Crystal record: K2H2IBr3 (P3m1)

This crystal was built from KHBr2 (P63/mmc) by replacing 25% of the Br by I in an ordered pattern.

How was it computed?
Structure relaxed by r2SCAN in our DFT code. Also run on that structure: the hybrid HSE06 (VASP). Relaxed separately: PBEsol (our DFT code).

Computing times, on virtual CPUs of a shared AMD EPYC server
Method | k-points | One run
r2SCAN (our DFT code) | 5×5×2 | 35 s on 1 CPU
PBEsol (our DFT code) | 5×5×2 | 26 s on 1 CPU
HSE06 (VASP) | 3×3×1 | not given
HSE06+BSE (VASP) | 5×5×2 | not given
One run is the wall time to compute the 8-atom cell from scratch, at fixed geometry with those k-points, plus any analysis of its bands, orbitals and charges, which differs between methods. The time of a method with +BSE in its name includes its semilocal bands and screening, but not the run whose gap it borrows.

Spin-orbit coupling is left out of the properties listed below, though the crystal holds I. The formation energy's elemental references include the Br2 molecule and the I2 molecule.

Where are the atoms?
{"space_group": "P3m1 (No. 156)", "abc_angstrom": [5.196, 5.196, 13.227], "angles": [90, 90, 120], "sites": [["H", "1b", 0.3333, 0.6667, 0.2682], ["H", "1c", 0.6667, 0.3333, 0.7443], ["K", "1a", 0, 0, 0.9832], ["K", "1a", 0, 0, 0.5042], ["I", "1b", 0.3333, 0.6667, 0.1207], ["Br", "1c", 0.6667, 0.3333, 0.8715], ["Br", "1c", 0.6667, 0.3333, 0.6145], ["Br", "1b", 0.3333, 0.6667, 0.3934]]}

What does the calculation predict?
Band gap (eV): r2SCAN gives 4.62, HSE06 gives 5.07, PBEsol gives 4.08
Formation energy (eV/atom): r2SCAN gives −1.134, PBEsol gives −1.063
Volume per atom (Å³): r2SCAN gives 38.65, PBEsol gives 37.94
Harmonic-mean electron mass (m_e): r2SCAN gives 0.449, PBEsol gives 0.430

In r2SCAN the gap is direct; the valence edge is mainly I p. Excitons were added by the Bethe-Salpeter equation (HSE06+BSE, in VASP), on PBEsol bands moved rigidly to the gap of HSE06. In tests, such excitons' binding energies lay up to 35% above those of published calculations. The ions are held still. In a polar crystal their screening weakens the real binding, at times severalfold if it is well under 1 eV. The equation's k-mesh and limited bands can put its refractive index 5% off, or 10% near the absorption edge. HSE06's gap is often 1 to 3 eV too narrow in a wide-gap crystal, and about 1 eV in a thin film, which puts the excitons too low by as much, and an index up to 15% too high. In HSE06+BSE, the lowest direct exciton's binding energy is 1.39 eV and the mean refractive index at 589 nm is 1.85. The binding energy counts from the smallest direct gap, and that exciton is dark or weak.

What is known of its stability?
At 0 K, r2SCAN finds a vibration that is very soft or unstable.